Relaxed structures: Li2MnFeV2O8

One point defect at a time was put into Li2MnFeV2O8: O vacancy (next to 1 Fe, 1 Li and 1 V); O vacancy (next to 1 Li, 1 Mn and 1 V). The perfect cell has 42 atoms. Its lattice was held, and the atoms relaxed.

A neutral O vacancy (next to 1 Fe, 1 Li and 1 V) in Li2MnFeV2O8 (C2/m), 42-atom cell, spin-polarized, relaxed in PBEsol:
41
Lattice="-2.8544 -4.2361 -6.1838 -2.8544 4.2523 -6.195 5.7087 0.0081 -6.1894" pbc="T T T"
V -0.017 -1.236 -13.886
O 1.333 -0.116 -13.906
Li -0.036 1.418 -13.946
O -1.458 -0.234 -13.847
O -0.032 -2.268 -12.518
Fe 2.829 0.023 -12.398
Fe -2.854 -0.026 -12.332
O 2.844 -1.944 -12.235
O 0.025 2.287 -12.248
V 2.863 -2.98 -10.87
O -4.315 0.178 -10.894
O -1.388 0.163 -10.902
O 1.373 0.173 -10.86
V -0.005 1.249 -10.885
O 1.49 -4.067 -10.846
Li 0.006 -1.4 -10.805
Li 2.856 2.86 -10.826
O 2.869 -2.013 -9.469
O -0.014 2.219 -9.487
O -2.856 -1.946 -9.431
Mn -2.858 0.022 -9.263
Mn 2.862 0.014 -9.284
O 0.004 -2.23 -9.087
O -2.852 2.034 -9.118
O 2.846 2.041 -9.106
Li 0.012 1.42 -7.769
Li -2.829 -2.829 -7.744
V 0.003 -1.218 -7.71
O -1.368 -0.123 -7.73
O 1.386 -0.139 -7.735
O 4.365 -0.134 -7.717
V -2.841 3.004 -7.716
O -1.403 4.01 -7.663
O 0.003 -2.216 -6.339
O -2.823 1.978 -6.346
Fe 2.869 0.002 -6.201
O -1.404 0.209 -4.677
O 1.387 0.195 -4.676
Li -0.012 -1.383 -4.638
V -0.005 1.233 -4.582
Mn 2.853 -0.009 -3.126

A neutral O vacancy (next to 1 Li, 1 Mn and 1 V) in Li2MnFeV2O8 (C2/m), 42-atom cell, spin-polarized, relaxed in PBEsol:
41
Lattice="-2.8544 -4.2361 -6.1838 -2.8544 4.2523 -6.195 5.7087 0.0081 -6.1894" pbc="T T T"
V -0.01 -1.238 -13.925
O -1.379 -0.151 -13.911
O 1.371 -0.156 -13.945
Li 0.016 1.413 -13.918
O 0 -2.266 -12.553
Fe -2.853 0.024 -12.391
O 2.852 -1.939 -12.208
O 0.002 2.292 -12.208
Li 2.868 2.855 -10.859
O 1.5 -4.074 -10.823
V 2.869 -2.983 -10.843
Li -0.013 -1.387 -10.846
O -4.27 0.236 -10.796
O -1.436 0.232 -10.803
O 1.342 0.163 -10.832
V -0.018 1.263 -10.836
O -2.854 -2.039 -9.441
O 2.916 -2.012 -9.443
O -0.067 2.238 -9.438
Mn 2.858 0.009 -9.304
Mn -2.856 -0.009 -9.236
O 0.022 -2.214 -9.134
O 2.831 2.029 -9.143
O -1.373 -0.157 -7.761
Li -2.858 -2.819 -7.719
V 0.01 -1.237 -7.739
O 1.381 -0.155 -7.734
O 4.315 -0.151 -7.745
Li -0.011 1.41 -7.723
O -1.459 4.1 -7.741
V -2.852 3.073 -7.62
O 0 -2.259 -6.364
O -2.855 1.922 -6.358
Fe -2.862 0.004 -6.208
Fe 2.86 0.003 -6.201
O -0.002 2.293 -6.013
Li 0 -1.401 -4.657
O -1.365 0.148 -4.672
O 1.379 0.158 -4.675
V 0.003 1.237 -4.662
Mn 2.853 0.005 -3.104
